Tetragonal PrCoMnSi2 from first principles

The starting structure is that of PrFe2Ge2 (I4/mmm), with Fe replaced by equal parts of Mn and Co and Ge replaced by Si in one ordered arrangement.

How was it computed?
VASP relaxed the cell in PBEsol, with PBE PAW potentials (Si, Mn_pv, Co, Pr), a 500 eV cutoff, Gaussian smearing of 0.1 eV. A copy was also relaxed with the machine-learned potential PET-OMat-S.

Computing times, on virtual CPUs of a shared server
Method | k-points | One run
PBEsol (VASP) | 9×9×9 | 1.8 min on 12 CPUs
PET-OMat-S | n/a | under 1 s on 1 CPU
One run is the wall time to compute the 5-atom cell from scratch, at fixed geometry with those k-points, plus any analysis of its bands, orbitals and charges, which differs between methods.

The density of states is a broadened average over interpolated bands, and can be 20% or more from the value at the Fermi level itself. The formation energy's elemental references include antiferromagnetic fcc Mn. PBEsol: Without U the 4f levels lie too near the Fermi level. The spins were started parallel, and another order may lie lower.

What does the calculation predict?
Property | PBEsol | PET-OMat-S
Formation energy (eV/atom) | −0.637 | −0.638
Spin moment per atom (μB) | 0.11 | n/a
Volume per atom (Å³) | 14.78 | 16.10
Bulk modulus (GPa) | n/a | 108
Density of states at E_F (states/eV per atom) | 1.99 | n/a

It has no band gap in PBEsol, and the states at the Fermi level are mainly Pr f.

What is known of its stability?
At 0 K, PET-OMat-S finds no imaginary vibration in a supercell of 40 atoms.

Where are the atoms?
The crystal is tetragonal (I-4m2). Its primitive cell in extended XYZ format, in Å:
5
Lattice="0 -3.9562 0 -3.9562 0 0 1.9781 -1.9781 -4.7216" pbc="T T T"
Si 0 -3.956 -3.475
Si -1.978 -1.978 -1.247
Mn -1.978 -3.956 -2.361
Co 0 -1.978 -2.361
Pr 0 0 0